Relaxed structures: ScNi

Hydrostatic pressure was applied to ScNi. The atoms and the lattice relaxed at each pressure.

ScNi (Pm-3m), relaxed in r2SCAN+rVV10 (VASP):
{"group": "Pm-3m", "cell": {"a": 3.141}, "sites": [["Ni", "1a", 0, 0, 0], ["Sc", "1b", 0.5, 0.5, 0.5]]}

ScNi (Pm-3m), at 4 GPa, relaxed in PBEsol (VASP):
{"group": "Pm-3m", "cell": {"a": 3.092}, "sites": [["Ni", "1a", 0, 0, 0], ["Sc", "1b", 0.5, 0.5, 0.5]]}

ScNi (Pm-3m), at 4 GPa, relaxed in LDA (GPAW):
{"group": "Pm-3m", "cell": {"a": 3.052}, "sites": [["Ni", "1a", 0, 0, 0], ["Sc", "1b", 0.5, 0.5, 0.5]]}

ScNi (Pm-3m), at 4 GPa, relaxed in r2SCAN+rVV10 (VASP):
{"group": "Pm-3m", "cell": {"a": 3.108}, "sites": [["Ni", "1a", 0, 0, 0], ["Sc", "1b", 0.5, 0.5, 0.5]]}

ScNi (Pm-3m), at 8 GPa, relaxed in PBEsol (VASP):
{"group": "Pm-3m", "cell": {"a": 3.063}, "sites": [["Ni", "1a", 0, 0, 0], ["Sc", "1b", 0.5, 0.5, 0.5]]}

ScNi (Pm-3m), at 8 GPa, relaxed in LDA (GPAW):
{"group": "Pm-3m", "cell": {"a": 3.026}, "sites": [["Ni", "1a", 0, 0, 0], ["Sc", "1b", 0.5, 0.5, 0.5]]}

ScNi (Pm-3m), at 8 GPa, relaxed in r2SCAN+rVV10 (VASP):
{"group": "Pm-3m", "cell": {"a": 3.08}, "sites": [["Ni", "1a", 0, 0, 0], ["Sc", "1b", 0.5, 0.5, 0.5]]}

ScNi (Pm-3m), at 12 GPa, relaxed in PBEsol (VASP):
{"group": "Pm-3m", "cell": {"a": 3.038}, "sites": [["Ni", "1a", 0, 0, 0], ["Sc", "1b", 0.5, 0.5, 0.5]]}

ScNi (Pm-3m), at 12 GPa, relaxed in LDA (GPAW):
{"group": "Pm-3m", "cell": {"a": 3.002}, "sites": [["Ni", "1a", 0, 0, 0], ["Sc", "1b", 0.5, 0.5, 0.5]]}

ScNi (Pm-3m), at 12 GPa, relaxed in r2SCAN+rVV10 (VASP):
{"group": "Pm-3m", "cell": {"a": 3.054}, "sites": [["Ni", "1a", 0, 0, 0], ["Sc", "1b", 0.5, 0.5, 0.5]]}
